Relaxed structures: ScNiCu

In ScNiCu, every Ni atom was replaced by Pd, Pt or Au. Each began in the structure of ScNiCu, and the atoms and the lattice relaxed within its symmetry.

ScNiCu (Cmcm), relaxed in N12 (VASP):
{"group": "Cmcm", "cell": {"a": 3.919, "b": 8.737, "c": 5.045}, "sites": [["Cu", "4a", 0, 0, 0], ["Ni", "4c", 0, 0.4081, 0.25], ["Sc", "4c", 0, 0.2954, 0.75]]}

ScPdCu (Cmcm), relaxed in N12 (VASP):
{"group": "Cmcm", "cell": {"a": 4.235, "b": 8.888, "c": 5.141}, "sites": [["Cu", "4a", 0, 0, 0], ["Pd", "4c", 0, 0.4018, 0.25], ["Sc", "4c", 0, 0.2934, 0.75]]}

ScPdCu (Cmcm), relaxed in r2SCAN+rVV10 (our DFT code):
{"group": "Cmcm", "cell": {"a": 4.247, "b": 8.919, "c": 5.097}, "sites": [["Cu", "4a", 0, 0, 0], ["Pd", "4c", 0, 0.4024, 0.25], ["Sc", "4c", 0, 0.2924, 0.75]]}

ScPtCu (Cmcm), relaxed in PBEsol (our DFT code):
{"group": "Cmcm", "cell": {"a": 4.196, "b": 9.02, "c": 5.085}, "sites": [["Cu", "4a", 0, 0, 0], ["Pt", "4c", 0, 0.4023, 0.25], ["Sc", "4c", 0, 0.2904, 0.75]]}

ScPtCu (Cmcm), relaxed in N12 (VASP):
{"group": "Cmcm", "cell": {"a": 4.211, "b": 8.941, "c": 5.135}, "sites": [["Cu", "4a", 0, 0, 0], ["Pt", "4c", 0, 0.4001, 0.25], ["Sc", "4c", 0, 0.2921, 0.75]]}

ScPtCu (Cmcm), relaxed in r2SCAN+rVV10 (our DFT code):
{"group": "Cmcm", "cell": {"a": 4.194, "b": 9.068, "c": 5.111}, "sites": [["Cu", "4a", 0, 0, 0], ["Pt", "4c", 0, 0.4016, 0.25], ["Sc", "4c", 0, 0.2908, 0.75]]}

ScAuCu (Cmcm), relaxed in PBEsol (our DFT code):
{"group": "Cmcm", "cell": {"a": 4.28, "b": 9.102, "c": 5.194}, "sites": [["Au", "4c", 0, 0.4006, 0.25], ["Cu", "4a", 0, 0, 0], ["Sc", "4c", 0, 0.291, 0.75]]}

ScAuCu (Cmcm), relaxed in N12 (VASP):
{"group": "Cmcm", "cell": {"a": 4.307, "b": 9.064, "c": 5.241}, "sites": [["Au", "4c", 0, 0.4001, 0.25], ["Cu", "4a", 0, 0, 0], ["Sc", "4c", 0, 0.2921, 0.75]]}

ScAuCu (Cmcm), relaxed in r2SCAN+rVV10 (our DFT code):
{"group": "Cmcm", "cell": {"a": 4.275, "b": 9.173, "c": 5.212}, "sites": [["Au", "4c", 0, 0.4, 0.25], ["Cu", "4a", 0, 0, 0], ["Sc", "4c", 0, 0.2919, 0.75]]}

ScAuCu (Cmcm), held on the lattice of ScNiCu, relaxed in r2SCAN (our DFT code):
{"group": "Cmcm", "cell": {"a": 3.936, "b": 8.755, "c": 5.056}, "sites": [["Au", "4c", 0, 0.3946, 0.25], ["Cu", "4a", 0, 0, 0], ["Sc", "4c", 0, 0.2995, 0.75]]}

ScAuCu (Cmcm), held on the lattice of ScNiCu, relaxed in PBEsol (our DFT code):
{"group": "Cmcm", "cell": {"a": 3.943, "b": 8.704, "c": 4.974}, "sites": [["Au", "4c", 0, 0.3961, 0.25], ["Cu", "4a", 0, 0, 0], ["Sc", "4c", 0, 0.2973, 0.75]]}

ScAuCu (Cmcm), held on the lattice of ScNiCu, relaxed in N12 (VASP):
{"group": "Cmcm", "cell": {"a": 3.919, "b": 8.74, "c": 5.042}, "sites": [["Au", "4c", 0, 0.3948, 0.25], ["Cu", "4a", 0, 0, 0], ["Sc", "4c", 0, 0.3, 0.75]]}

ScAuCu (Cmcm), held on the lattice of ScNiCu, relaxed in r2SCAN+rVV10 (our DFT code):
{"group": "Cmcm", "cell": {"a": 3.928, "b": 8.723, "c": 5.03}, "sites": [["Au", "4c", 0, 0.3948, 0.25], ["Cu", "4a", 0, 0, 0], ["Sc", "4c", 0, 0.2993, 0.75]]}
